Relaxed structures: NiGe

A uniaxial stress strained NiGe along [111]. Positive strain is tensile. The atoms and the rest of the lattice relaxed, so that the only stress is the imposed one.

NiGe (P213), -2% uniaxial strain along [111], relaxed in r2SCAN (VASP):
{"group": "R3", "cell": {"a": 6.654, "c": 7.928}, "sites": [["Ge", "3a", 0, 0, 0.4102], ["Ge", "9b", 0.0427, 0.2715, 0.8638], ["Ni", "3a", 0, 0, 0.1084], ["Ni", "9b", 0.0917, 0.6911, 0.2967]]}

NiGe (P213), -2% uniaxial strain along [111], relaxed in PBEsol (VASP):
{"group": "R3", "cell": {"a": 6.641, "c": 7.909}, "sites": [["Ge", "3a", 0, 0, 0.4104], ["Ge", "9b", 0.0421, 0.271, 0.8637], ["Ni", "3a", 0, 0, 0.1069], ["Ni", "9b", 0.0925, 0.6942, 0.2972]]}

NiGe (P213), -1% uniaxial strain along [111], relaxed in r2SCAN (VASP):
{"group": "R3", "cell": {"a": 6.628, "c": 8.009}, "sites": [["Ge", "3a", 0, 0, 0.4089], ["Ge", "9b", 0.0434, 0.2717, 0.864], ["Ni", "3a", 0, 0, 0.1082], ["Ni", "9b", 0.0936, 0.6903, 0.297]]}

NiGe (P213), -1% uniaxial strain along [111], relaxed in PBEsol (VASP):
{"group": "R3", "cell": {"a": 6.614, "c": 7.99}, "sites": [["Ge", "3a", 0, 0, 0.4088], ["Ge", "9b", 0.0429, 0.2714, 0.864], ["Ni", "3a", 0, 0, 0.1064], ["Ni", "9b", 0.0946, 0.6931, 0.2976]]}

NiGe (P213), +1% uniaxial strain along [111], relaxed in r2SCAN (VASP):
{"group": "R3", "cell": {"a": 6.582, "c": 8.171}, "sites": [["Ge", "3a", 0, 0, 0.5928], ["Ge", "9b", 0.1056, 0.3944, 0.8027], ["Ni", "3a", 0, 0, 0.8926], ["Ni", "9b", 0.0221, 0.7624, 0.3689]]}

NiGe (P213), +1% uniaxial strain along [111], relaxed in PBEsol (VASP):
{"group": "R3", "cell": {"a": 6.566, "c": 8.151}, "sites": [["Ge", "3a", 0, 0, 0.5932], ["Ge", "9b", 0.1053, 0.3944, 0.8025], ["Ni", "3a", 0, 0, 0.895], ["Ni", "9b", 0.0248, 0.764, 0.3681]]}

NiGe (P213), +2% uniaxial strain along [111], relaxed in r2SCAN (VASP):
{"group": "R3", "cell": {"a": 6.56, "c": 8.252}, "sites": [["Ge", "3a", 0, 0, 0.5937], ["Ge", "9b", 0.1059, 0.394, 0.8026], ["Ni", "3a", 0, 0, 0.8933], ["Ni", "9b", 0.0211, 0.7634, 0.3684]]}

NiGe (P213), +2% uniaxial strain along [111], relaxed in PBEsol (VASP):
{"group": "R3", "cell": {"a": 6.544, "c": 8.232}, "sites": [["Ge", "3a", 0, 0, 0.5939], ["Ge", "9b", 0.1054, 0.3939, 0.8025], ["Ni", "3a", 0, 0, 0.8962], ["Ni", "9b", 0.0242, 0.7651, 0.3675]]}

NiGe (P213), +2% uniaxial strain along [111], other dimensions held, relaxed in r2SCAN (VASP):
{"group": "R3", "cell": {"a": 6.606, "c": 8.252}, "sites": [["Ge", "3a", 0, 0, 0.5929], ["Ge", "9b", 0.1061, 0.394, 0.8027], ["Ni", "3a", 0, 0, 0.8916], ["Ni", "9b", 0.0198, 0.7621, 0.3691]]}

NiGe (P213), +2% uniaxial strain along [111], other dimensions held, relaxed in PBEsol (VASP):
{"group": "R3", "cell": {"a": 6.59, "c": 8.232}, "sites": [["Ge", "3a", 0, 0, 0.5933], ["Ge", "9b", 0.1056, 0.394, 0.8026], ["Ni", "3a", 0, 0, 0.8949], ["Ni", "9b", 0.0235, 0.7641, 0.3681]]}
